Crystal record: SiGeS2Se2 (P21/m)

SiGeS2Se2 was modelled from SnGeS2Se2 (P21/m; itself made from SnSe2 by substitution) by replacing Sn by Si.

Method
Structure relaxed by PBE+D3(BJ) in our DFT code.

Computing times, on virtual CPUs of a shared Intel Xeon (Granite Rapids) server
Method | k-points | One run
PBE+D3(BJ) (our DFT code) | 5×8×3 | 89 s on 1 CPU
r2SCAN (VASP) | 5×8×3 | not given
One run is the wall time to compute the 12-atom cell from scratch, at fixed geometry with those k-points, plus any analysis of its bands, orbitals and charges, which differs between methods.

The density of states is a broadened average over interpolated bands, and can be 20% or more from the value at the Fermi level itself. The orbitals' densities at the program's own Fermi level add up to more than the PBE+D3(BJ) density of states. Two such values in three are over 10% too low, and some by half. The formation energy's elemental references include the S8 molecule.

Structure
The crystal is monoclinic, P21/m (No. 11), with a = 6.009 Å, b = 3.398 Å, c = 11.861 Å, β = 90.2°. Its sites are S 2e (0.404, 1/4, 0.6271), 2e (0.067, 1/4, 0.3747); Ge 2e (0.246, 3/4, 0.2607); Se 2e (0.432, 1/4, 0.1336), 2e (0.094, 1/4, 0.8657); Si 2e (0.749, 1/4, 0.2623).

Properties
Formation energy (eV/atom): PBE+D3(BJ) gives −0.372
Volume per atom (Å³): PBE+D3(BJ) gives 20.18
Bulk modulus (GPa): PBE+D3(BJ) gives 41
Density of states within 0.4 eV of E_F (states/eV per atom): PBE+D3(BJ) gives 0.18
Shear modulus (GPa): PBE+D3(BJ) gives 25

It has no band gap in PBE+D3(BJ), and the states at the Fermi level are mainly Se p and S p.

Stability
At 0 K, PBE+D3(BJ) finds no imaginary vibration at the zone centre.